Sn7ZnS8 (Cm)

Sn7ZnS8 was modelled from Sn7GeO8 (Cm; itself made from SnO by substitution) by replacing Ge by Zn, then replacing O by S.

We optimised the atoms and lattice with plane-wave rev-vdW-DF2 in VASP, keeping the symmetry. We then ran the hybrid HSE06@PBE (GPAW) on the result.

Computing times, on virtual CPUs of a shared server
Method | k-points | One run
rev-vdW-DF2 (VASP) | 7×7×1 | not given
HSE06@PBE (GPAW) | 4×4×1 | 7.1 min on 8 CPUs
One run is the wall time to compute the 16-atom cell from scratch, at fixed geometry with those k-points, plus any analysis of its bands, orbitals and charges, which differs between methods.

An atom moved by 1.0 Å as the cell relaxed, so its bonds may not be those that it was built with. The cell's proportions changed by 28% as it relaxed. A machine-learned potential finds that this structure, once disturbed, distorts and gains at least 34 meV per atom. The formation energy's elemental references include the S8 molecule.

data_Sn7ZnS8
_symmetry_space_group_name_H-M 'Cm'
_symmetry_Int_Tables_number 8
_cell_length_a 5.842
_cell_length_b 5.716
_cell_length_c 23.382
_cell_angle_alpha 90
_cell_angle_beta 93.86
_cell_angle_gamma 90
loop_
_atom_site_label
_atom_site_fract_x
_atom_site_fract_y
_atom_site_fract_z
S1 0.7603 0 0.005
S2 0.5937 0 0.2585
S3 0.2898 0 0.1055
S4 0.1215 0 0.3584
S5 0.9074 0 0.5191
S6 0.4618 0 0.7466
S7 0.4287 0 0.6107
S8 0.0039 0 0.8471
Zn1 0.8575 0 0.7535
Sn1 0.2194 0 0.9926
Sn2 0.1281 0 0.2451
Sn3 0.7553 0 0.1169
Sn4 0.6623 0 0.3704
Sn5 0.365 0 0.4994
Sn6 0.8896 0 0.6298
Sn7 0.4726 0 0.8585

Property | Method and value
Band gap (eV) | rev-vdW-DF2 gives 0.60, HSE06@PBE gives 0.94
Formation energy (eV/atom) | rev-vdW-DF2 gives −0.553
Volume per atom (Å³) | rev-vdW-DF2 gives 24.34
Harmonic-mean electron mass (m_e) | rev-vdW-DF2 gives 0.392

In rev-vdW-DF2 the gap is indirect; the valence edge is mainly S p and Sn s; the conduction edge is mainly Sn p.